Monoclinic V2MoO6 from first principles

The starting structure is that of Cr2WO6 (P42/mnm), with Cr replaced by V, and W replaced by Mo.

Method
VASP relaxed the atoms and the lattice in PBE+U, with PBE PAW potentials (O, V_pv, Mo_pv), a 520 eV cutoff, Gaussian smearing of 0.05 eV, U = 3.25 eV on V d, U = 4.38 eV on Mo d and 5×5×3 k-points along the computed cell's own vectors. r2SCAN was run once at that geometry, with no U, from the same starting spins. The spins are collinear and spin–orbit coupling is left out, so no moment has an orbital part. An atom's moment is the part within a sphere round it, so the atoms' moments needn't add up to the cell's. In a test, such moments on V to Ni lay typically 0.2 to 0.4 μB from measured ordered moments. In a test, a search of spin orders like the one below ended with antiparallel spins for three in four known antiferromagnets, and with parallel ones for seven in eight ferromagnets.

Computing times, on virtual CPUs of a shared Intel Xeon server
Method | k-points | Work | Runs | Total CPU time
PBE+U (VASP) | 5×5×3 | 1 cell of 18 atoms, relaxed | 20 | 5.5 h
r2SCAN (VASP) | 5×5×3 | 1 cell of 18 atoms, fixed geometry | 1 | 58 min
A total includes any relaxation, mostly from another method's geometry, and further runs for band edges, spin states, other properties or references, whose cells and meshes can differ.

The PBE+U formation energy is against the pure elements, each relaxed by the same method but with no U on V or Mo. It includes the fitted corrections of Wang et al. (2021) that the Materials Project uses: −0.687 eV for each O, −1.700 eV for each V and −3.202 eV for each Mo. In a test on known compounds, such values lay typically 0.05 eV per atom from measured enthalpies, and over 0.18 in one case of ten. It doesn't show whether the crystal is stable against other compounds.

Structure
The crystal is monoclinic (P21/c). Its 18-atom cell in extended XYZ format, in Å:
18
Lattice="4.5906 0 0.0201 0 4.596 0 0.0396 0 9.284" pbc="T T T"
O 1.434 1.409 4.64
O 0.922 3.707 9.279
O 3.749 0.867 9.292
O 3.197 3.165 4.647
O 1.39 1.327 7.685
O 0.966 3.625 6.234
O 0.941 3.682 3.07
O 1.375 1.384 1.564
O 3.69 0.893 6.216
O 3.256 3.191 7.722
O 3.241 3.248 1.602
O 3.665 0.95 3.053
V 2.328 2.263 3.113
V 4.579 4.561 1.542
V 0.052 0.013 7.745
V 2.304 2.311 6.174
Mo 0.02 4.585 4.633
Mo 2.335 2.287 9.285

Spin moments in μB, in the same order of atoms:
PBE+U: −0.05 −0.05 −0.05 −0.05 −0.07 −0.07 −0.06 −0.06 −0.06 −0.06 −0.07 −0.07 1.22 1.22 1.22 1.22 1.83 1.83
r2SCAN: −0.06 −0.06 −0.06 −0.06 −0.08 −0.08 −0.06 −0.06 −0.06 −0.06 −0.08 −0.08 1.38 1.38 1.38 1.38 1.41 1.41

Results
Property | Method and value
Net spin moment of the 18-atom cell | PBE+U gives 8.00 μB, r2SCAN gives 8.00 μB
Formation energy | PBE+U gives −2.337 eV/atom
Volume | PBE+U gives 10.88 Å³ per atom

In PBE+U the state given has parallel spins, and a gap at the computed k-points. Its spins started with sizes of 3 μB on V and 1 μB on Mo. The crystal was first relaxed from a start with parallel spins, and two other patterns of signs were then tried at that geometry. The first state was taken further. The nearest other had antiparallel spins that cancel, and lay 68 meV per atom of Mo or V above it. An order that wasn't tried may lie lower. While the symmetry was kept, the lowest of these states had partly filled d levels and no gap. So it was relaxed again with no symmetry, which lets the d orbitals fill otherwise. That lowered it by 33 meV per atom, and gave the structure and values here. The orders weren't compared again. Any distortions of under 0.02 Å were then averaged out. The crystal started in the space group P42/mnm and ended in P21/c. That change may belong to this one state at 0 K, and need not be seen in a sample.